Monoclinic FeNi6 from first principles

The starting structure is that of Ni (Fm-3m), with 1/7 of the Ni replaced by Fe in one ordered arrangement.

Method
PBE: plane-wave DFT (VASP), gave the structure
PET-OMat-S: machine-learned potential, relaxed for itself

Computing times, on virtual CPUs of a shared server
Method | k-points | One run
PBE (VASP) | 15×15×5 | 3.1 min on 12 CPUs
PET-OMat-S | n/a | under 1 s on 1 CPU
One run is the wall time to compute the 7-atom cell from scratch, at fixed geometry with those k-points, plus any analysis of its bands, orbitals and charges, which differs between methods.

The density of states is a broadened average over interpolated bands, and can be 20% or more from the value at the Fermi level itself. Bulk FeNi6 was computed with parallel spins. At its relaxed geometry under PBE, one antiparallel start ends about 60 meV per magnetic atom higher, and no other order was tried.

Structure
The crystal is monoclinic, C2/m (No. 12), with a = 8.283 Å, b = 2.493 Å, c = 7.491 Å, β = 95.8°. Its sites are Fe 2b (0, 1/2, 0); Ni 4i (0.070, 0, 0.287), 4i (0.356, 0, 0.428), 4i (0.785, 0, 0.143).

Properties
Property | Method and value
Formation energy (eV/atom) | PBE gives −0.029, PET-OMat-S gives −0.030
Spin moment per atom (μB) | PBE gives 0.91
Volume per atom (Å³) | PBE gives 11.00, PET-OMat-S gives 10.89
Bulk modulus (GPa) | PET-OMat-S gives 170
Density of states at E_F (states/eV per atom) | PBE gives 1.28

It has no band gap in PBE, and the states at the Fermi level are mainly Ni d.

Stability
At 0 K, PET-OMat-S finds no imaginary vibration in a supercell of 28 atoms.